TiTaNb2Ge2 (P4mm)

TiTaNb2Ge2 was modelled from TiTaV2Ge2 (P4mm) by replacing V by Nb.

The geometry is from r2SCAN (our DFT code, 500 eV cutoff) under symmetry constraints. Values from PBEsol (our DFT code) and the machine-learned potential SevenNet-0 follow a separate relaxation.

Computing times, on virtual CPUs of a shared Intel Xeon server
Method | k-points | One run
r2SCAN (our DFT code) | 11×11×5 | 2.2 min on 1 CPU
PBEsol (our DFT code) | 11×11×5 | 96 s on 1 CPU
r2SCAN (our DFT code, second run) | 11×11×5 | 98 s on 1 CPU
MS-B86bl (VASP) | 11×11×5 | not given
SevenNet-0 | n/a | under 1 s on 1 CPU
PBEsol+DMFT (w2dynamics) | 12×12×6 | not given
One run is the wall time to compute the 6-atom cell from scratch, at fixed geometry with those k-points, plus any analysis of its bands, orbitals and charges, which differs between methods. DMFT's k-points and times are for primitive cells, which can have fewer atoms, and one run covers its bands and all the iterations of its loop.

The density of states is a broadened average over interpolated bands, and can be 20% or more from the value at the Fermi level itself.

The crystal is tetragonal (P4mm). Its primitive cell in JSON:
{"lattice_angstrom": [[3.7483, 0.0, 0.0], [0.0, 3.7483, 0.0], [0.0, 0.0, 7.2619]], "species": ["Ti", "Nb", "Nb", "Ge", "Ge", "Ta"], "fractional": [[0.0, 0.0, 0.9982], [0.5, 0.0, 0.635], [0.0, 0.5, 0.635], [0.0, 0.0, 0.3567], [0.5, 0.5, 0.913], [0.5, 0.5, 0.2732]]}

Property | r2SCAN | PBEsol | SevenNet-0
Formation energy (eV/atom) | −0.451 | −0.448 | −0.395
Volume per atom (Å³) | 17.01 | 16.66 | 17.21
Density of states at E_F (states/eV per atom) | 0.48 | 0.51 | n/a
Highest phonon at Γ (cm⁻¹) | 322 | 323 | 267

It has no band gap in r2SCAN, and the states at the Fermi level are mainly Ti d, Nb d and Ta d. Dynamical mean-field theory (PBEsol+DMFT in w2dynamics; U = 3 eV and J = 0.48 eV on Nb d; U = 3.7 eV and J = 0.57 eV on Ti d) describes the paramagnet at 600 K. Such results depend on U and J. The paramagnet is a Fermi liquid. It has a mass enhancement of 1.1 and no large unscreened d moment.

At 0 K, r2SCAN finds no imaginary vibration at the zone centre, though PBEsol finds it unstable against strain.